Relaxed structures: GeSi9

The amount of B in GeSi9 was varied, by putting it in place of one Si atom (site 6 of 9) in cells of 30, 20 and 10 atoms. In each cell the atoms and the lattice relaxed.

GeSi9 (Cm), relaxed in LDA (CP2K):
{"group": "Cm", "cell": {"a": 12.679, "b": 3.826, "c": 9.363, "beta": 119.52}, "sites": [["Ge", "2a", 0.4, 0, 0.8498], ["Si", "2a", 0.0004, 0, 0.2518], ["Si", "2a", 0.0994, 0.5, 0.6494], ["Si", "2a", 0.1028, 0.5, 0.9007], ["Si", "2a", 0.1995, 0, 0.2993], ["Si", "2a", 0.2007, 0, 0.0506], ["Si", "2a", 0.2976, 0.5, 0.6958], ["Si", "2a", 0.2993, 0.5, 0.4481], ["Si", "2a", 0.4007, 0, 0.1037], ["Si", "2a", 0.4996, 0.5, 0.5007]]}

B substituting for Si (site 6 of 9) in GeSi9 (Cm), 3.7% B, relaxed in r2SCAN (our DFT code):
30
Lattice="6.3418 -5.7323 0.0083 6.3418 5.7323 0.0083 -4.6016 0 8.1501" pbc="T T T"
Si 4.51 -4.035 0.676
Si 4.51 4.035 0.676
Si 4.61 0 0.798
Ge 6.851 -3.829 1.225
Ge 6.971 0 1.179
Ge 6.851 3.829 1.225
Si 7.485 -1.905 2.505
Si 1.175 0 2.481
Si 7.485 1.905 2.505
Si 3.468 -3.838 2.796
Si 3.468 3.838 2.796
Si 3.495 0 2.866
Si 4.07 -1.941 4.058
Si 10.336 0 4.091
Si 4.07 1.941 4.058
Si -0.022 0 4.504
Si 6.362 -1.877 4.569
Si 6.362 1.877 4.569
Si 0.61 -1.898 5.729
Si 0.61 1.898 5.729
Si 6.796 0 5.955
Si 2.939 -1.876 6.123
Si 9.16 0 6.139
Si 2.939 1.876 6.123
Si 3.48 -3.822 7.319
Si 3.745 0 7.34
Si 3.48 3.822 7.319
Si -0.563 -1.961 7.761
B 5.768 0 7.753
Si -0.563 1.961 7.761

B substituting for Si (site 6 of 9) in GeSi9 (Cm), 3.7% B, relaxed in PBEsol (our DFT code):
30
Lattice="6.3288 -5.719 0.0093 6.3288 5.719 0.0093 -4.5909 0 8.1332" pbc="T T T"
Si 4.497 -4.034 0.669
Si 4.497 4.034 0.669
Si 4.601 0 0.796
Ge 6.832 -3.819 1.224
Ge 6.96 0 1.169
Ge 6.832 3.819 1.224
Si 7.469 -1.899 2.505
Si 1.176 0 2.479
Si 7.469 1.899 2.505
Si 3.463 -3.828 2.785
Si 3.463 3.828 2.785
Si 3.493 0 2.865
Si 4.067 -1.94 4.05
Si 10.309 0 4.083
Si 4.067 1.94 4.05
Si -0.027 0 4.494
Si 6.353 -1.87 4.568
Si 6.353 1.87 4.568
Si 0.611 -1.891 5.719
Si 0.611 1.891 5.719
Si 6.777 0 5.956
Si 2.936 -1.868 6.111
Si 9.137 0 6.127
Si 2.936 1.868 6.111
Si 3.474 -3.813 7.304
Si 3.751 0 7.323
Si 3.474 3.813 7.304
Si -0.561 -1.96 7.748
B 5.757 0 7.739
Si -0.561 1.96 7.748

B substituting for Si (site 6 of 9) in GeSi9 (Cm), 5.56% B, relaxed in r2SCAN (our DFT code):
20
Lattice="-6.2976 -1.8897 -0.0107 0.0097 -7.591 -0.0129 1.7254 1.9093 8.1446" pbc="T T T"
Si -1.787 -5.885 0.645
Si -1.819 -1.701 0.664
Ge -5.73 -7.597 1.117
Ge -5.782 -3.767 1.209
Si -5.168 -5.714 2.46
Si -5.149 -1.86 2.5
Si -2.837 -5.712 2.76
Si -2.833 -1.859 2.789
Si -2.269 -3.793 3.997
Si -2.293 -7.579 4.078
Si 0.009 -3.837 4.527
Si 0.008 0.058 4.565
Si 0.596 -1.907 5.714
Si 0.486 -5.672 5.944
Si -3.443 -7.528 6.126
Si -3.378 -3.823 6.078
Si -2.577 -5.683 7.324
Si -2.835 -1.883 7.289
B -0.555 -5.673 7.72
Si -0.546 -1.882 7.757

B substituting for Si (site 6 of 9) in GeSi9 (Cm), 5.56% B, relaxed in PBEsol (our DFT code):
20
Lattice="-6.2817 -1.8844 -0.0114 0.0106 -7.5729 -0.0141 1.7214 1.9059 8.1287" pbc="T T T"
Si -1.786 -5.878 0.636
Si -1.818 -1.689 0.656
Ge -5.717 -7.577 1.104
Ge -5.77 -3.756 1.208
Si -5.155 -5.703 2.456
Si -5.135 -1.851 2.499
Si -2.826 -5.7 2.748
Si -2.821 -1.852 2.779
Si -2.263 -3.784 3.983
Si -2.286 -7.56 4.071
Si 0.01 -3.833 4.521
Si 0.009 0.064 4.561
Si 0.593 -1.903 5.703
Si 0.483 -5.657 5.944
Si -3.437 -7.504 6.114
Si -3.368 -3.816 6.063
Si -2.558 -5.667 7.307
Si -2.827 -1.877 7.271
B -0.553 -5.658 7.705
Si -0.542 -1.876 7.747

B substituting for Si (site 6 of 9) in GeSi9 (Cm), 11.1% B, relaxed in r2SCAN (our DFT code):
10
Lattice="0 -3.7104 0 -6.238 1.8552 -0.0047 -1.7073 1.8552 -8.0389" pbc="T T T"
Si -3.545 0 -7.522
Ge -7.444 1.855 -6.925
Si -6.836 0 -5.568
Si -4.513 0 -5.356
Si -3.982 1.855 -4.045
Si -1.704 -1.855 -3.505
Si -1.218 0 -2.141
Si -5.095 -1.855 -1.976
Si -4.261 0 -0.782
B -2.262 0 -0.39

B substituting for Si (site 6 of 9) in GeSi9 (Cm), 11.1% B, relaxed in PBEsol (our DFT code):
10
Lattice="0 -3.6917 0 -6.226 1.8459 -0.007 -1.707 1.8459 -8.0289" pbc="T T T"
Si -3.548 0 -7.528
Ge -7.439 1.846 -6.928
Si -6.82 0 -5.558
Si -4.499 0 -5.361
Si -3.977 1.846 -4.038
Si -1.701 -1.846 -3.497
Si -1.221 0 -2.126
Si -5.091 -1.846 -1.972
Si -4.242 0 -0.783
B -2.256 0 -0.384

B substituting for Si (site 6 of 9) in GeSi9 (Cm), 11.1% B, relaxed in LDA (CP2K):
10
Lattice="0 -3.6648 0 -6.1707 1.8324 -0.006 -1.6906 1.8324 -7.9607" pbc="T T T"
Si -3.509 0 -7.459
Ge -7.368 1.832 -6.863
Si -6.763 0 -5.517
Si -4.461 0 -5.313
Si -3.942 1.832 -4.005
Si -1.685 -1.832 -3.47
Si -1.21 0 -2.11
Si -5.045 -1.832 -1.955
Si -4.208 0 -0.772
B -2.236 0 -0.38
